Relaxed structures: LiNbO2

A uniaxial stress strained LiNbO2 along [1-100]. Positive strain is tensile. The atoms and the rest of the lattice relaxed, so that the only stress is the imposed one.

LiNbO2 (P63/mmc), -3% uniaxial strain along [1-100], relaxed in HSE06 (VASP):
{"group": "Cmcm", "cell": {"a": 2.913, "b": 4.854, "c": 10.454}, "sites": [["Li", "4a", 0, 0, 0], ["Nb", "4c", 0, 0.3369, 0.75], ["O", "8f", 0, 0.329, 0.1238]]}

LiNbO2 (P63/mmc), -3% uniaxial strain along [1-100], relaxed in PBEsol (VASP):
{"group": "Cmcm", "cell": {"a": 2.915, "b": 4.858, "c": 10.435}, "sites": [["Li", "4a", 0, 0, 0], ["Nb", "4c", 0, 0.3353, 0.75], ["O", "8f", 0, 0.3303, 0.123]]}

LiNbO2 (P63/mmc), -3% uniaxial strain along [1-100], relaxed in r2SCAN (VASP):
{"group": "Cmcm", "cell": {"a": 2.926, "b": 4.877, "c": 10.462}, "sites": [["Li", "4a", 0, 0, 0], ["Nb", "4c", 0, 0.336, 0.75], ["O", "8f", 0, 0.3299, 0.1225]]}

LiNbO2 (P63/mmc), -1.5% uniaxial strain along [1-100], relaxed in HSE06 (VASP):
{"group": "Cmcm", "cell": {"a": 2.901, "b": 4.929, "c": 10.432}, "sites": [["Li", "4a", 0, 0, 0], ["Nb", "4c", 0, 0.3355, 0.75], ["O", "8f", 0, 0.3308, 0.124]]}

LiNbO2 (P63/mmc), -1.5% uniaxial strain along [1-100], relaxed in PBEsol (VASP):
{"group": "Cmcm", "cell": {"a": 2.903, "b": 4.933, "c": 10.411}, "sites": [["Li", "4a", 0, 0, 0], ["Nb", "4c", 0, 0.3348, 0.75], ["O", "8f", 0, 0.3315, 0.1232]]}

LiNbO2 (P63/mmc), -1.5% uniaxial strain along [1-100], relaxed in r2SCAN (VASP):
{"group": "Cmcm", "cell": {"a": 2.914, "b": 4.952, "c": 10.438}, "sites": [["Li", "4a", 0, 0, 0], ["Nb", "4c", 0, 0.3352, 0.75], ["O", "8f", 0, 0.3312, 0.1227]]}

LiNbO2 (P63/mmc), +1.5% uniaxial strain along [1-100], relaxed in HSE06 (VASP):
{"group": "Cmcm", "cell": {"a": 2.878, "b": 5.08, "c": 10.4}, "sites": [["Li", "4a", 0, 0, 0], ["Nb", "4c", 0, 0.3302, 0.25], ["O", "8f", 0, 0.3367, 0.6244]]}

LiNbO2 (P63/mmc), +1.5% uniaxial strain along [1-100], relaxed in PBEsol (VASP):
{"group": "Cmcm", "cell": {"a": 2.88, "b": 5.083, "c": 10.37}, "sites": [["Li", "4a", 0, 0, 0], ["Nb", "4c", 0, 0.3309, 0.25], ["O", "8f", 0, 0.3361, 0.6236]]}

LiNbO2 (P63/mmc), +1.5% uniaxial strain along [1-100], relaxed in r2SCAN (VASP):
{"group": "Cmcm", "cell": {"a": 2.891, "b": 5.103, "c": 10.398}, "sites": [["Li", "4a", 0, 0, 0], ["Nb", "4c", 0, 0.3307, 0.25], ["O", "8f", 0, 0.3362, 0.6231]]}

LiNbO2 (P63/mmc), +3% uniaxial strain along [1-100], relaxed in HSE06 (VASP):
{"group": "Cmcm", "cell": {"a": 2.867, "b": 5.155, "c": 10.386}, "sites": [["Li", "4a", 0, 0, 0], ["Nb", "4c", 0, 0.326, 0.25], ["O", "8f", 0, 0.341, 0.6246]]}

LiNbO2 (P63/mmc), +3% uniaxial strain along [1-100], relaxed in PBEsol (VASP):
{"group": "Cmcm", "cell": {"a": 2.87, "b": 5.158, "c": 10.354}, "sites": [["Li", "4a", 0, 0, 0], ["Nb", "4c", 0, 0.3278, 0.25], ["O", "8f", 0, 0.3394, 0.6238]]}

LiNbO2 (P63/mmc), +3% uniaxial strain along [1-100], relaxed in r2SCAN (VASP):
{"group": "Cmcm", "cell": {"a": 2.881, "b": 5.178, "c": 10.384}, "sites": [["Li", "4a", 0, 0, 0], ["Nb", "4c", 0, 0.327, 0.25], ["O", "8f", 0, 0.3399, 0.6233]]}

LiNbO2 (P63/mmc), +3% uniaxial strain along [1-100], other dimensions held, relaxed in HSE06 (VASP):
{"group": "Cmcm", "cell": {"a": 2.889, "b": 5.155, "c": 10.41}, "sites": [["Li", "4a", 0, 0, 0], ["Nb", "4c", 0, 0.3269, 0.25], ["O", "8f", 0, 0.3399, 0.6251]]}

LiNbO2 (P63/mmc), +3% uniaxial strain along [1-100], other dimensions held, relaxed in PBEsol (VASP):
{"group": "Cmcm", "cell": {"a": 2.891, "b": 5.158, "c": 10.389}, "sites": [["Li", "4a", 0, 0, 0], ["Nb", "4c", 0, 0.3283, 0.25], ["O", "8f", 0, 0.3387, 0.6244]]}

LiNbO2 (P63/mmc), +3% uniaxial strain along [1-100], other dimensions held, relaxed in r2SCAN (VASP):
{"group": "Cmcm", "cell": {"a": 2.903, "b": 5.178, "c": 10.418}, "sites": [["Li", "4a", 0, 0, 0], ["Nb", "4c", 0, 0.3276, 0.25], ["O", "8f", 0, 0.3391, 0.6238]]}
